Computed properties of SrCaBr4 (P4/nmm)

SrCaBr4 was derived from BaPbF4 (P4/nmm; itself made from BaSnF4 by substitution) by replacing Ba by Sr, then replacing F by Br, then replacing Pb by Ca.

The geometry is from r2SCAN+D3(BJ) (VASP, 450 eV cutoff) under symmetry constraints. Single-point runs followed with the hybrid HSE06@PBE (GPAW) and LDA (GPAW). Values from rev-vdW-DF2 (Quantum ESPRESSO) follow a separate relaxation.

Computing times, on virtual CPUs of a shared Intel Xeon server
Method | k-points | One run
r2SCAN+D3(BJ) (VASP) | 4×4×2 | not given
r2SCAN+D3(BJ) (GPAW) | 4×4×2 | 25 min on 8 CPUs
rev-vdW-DF2 (Quantum ESPRESSO) | 4×4×2 | not given
LDA (GPAW) | 4×4×2 | 7 min on 2 CPUs
r2SCAN+rVV10 (VASP) | 4×4×2 | not given
HSE06@PBE (GPAW) | 2×2×1 | 88 s on 2 CPUs
One run is the wall time to compute the 12-atom cell from scratch, at fixed geometry with those k-points, plus any analysis of its bands, orbitals and charges, which differs between methods.

A machine-learned potential finds that this structure, once disturbed, distorts and gains at least 200 meV per atom. The formation energy's elemental references include the Br2 molecule.

Property | r2SCAN+D3(BJ) | HSE06@PBE | rev-vdW-DF2 | LDA
Band gap (eV) | 3.72 | 4.18 | 2.92 | 2.81
Formation energy (eV/atom) | −2.320 | n/a | −2.142 | n/a
Volume per atom (Å³) | 33.41 | n/a | 33.26 | n/a
Harmonic-mean electron mass (m_e) | 0.373 | n/a | n/a | 0.315
Harmonic-mean hole mass (m_e) | 1.41 | n/a | n/a | 1.33

In r2SCAN+D3(BJ) the gap is indirect; the valence edge is mainly Br p; the conduction edge is mainly Br s and Sr s.

The crystal is tetragonal (P4/nmm). Its primitive cell in extended XYZ format, in Å:
12
Lattice="5.612 0 0 0 5.612 0 0 0 12.729" pbc="T T T"
Br 0 0 10.86
Br 2.806 2.806 10.86
Br 2.806 2.806 1.869
Br 0 0 1.869
Br 0 0 6.364
Br 2.806 2.806 6.364
Br 0 2.806 4.332
Br 2.806 0 8.397
Sr 0 2.806 7.784
Sr 2.806 0 4.945
Ca 0 2.806 1.585
Ca 2.806 0 11.144

Ca has 5 Br at 2.75 to 2.82 Å.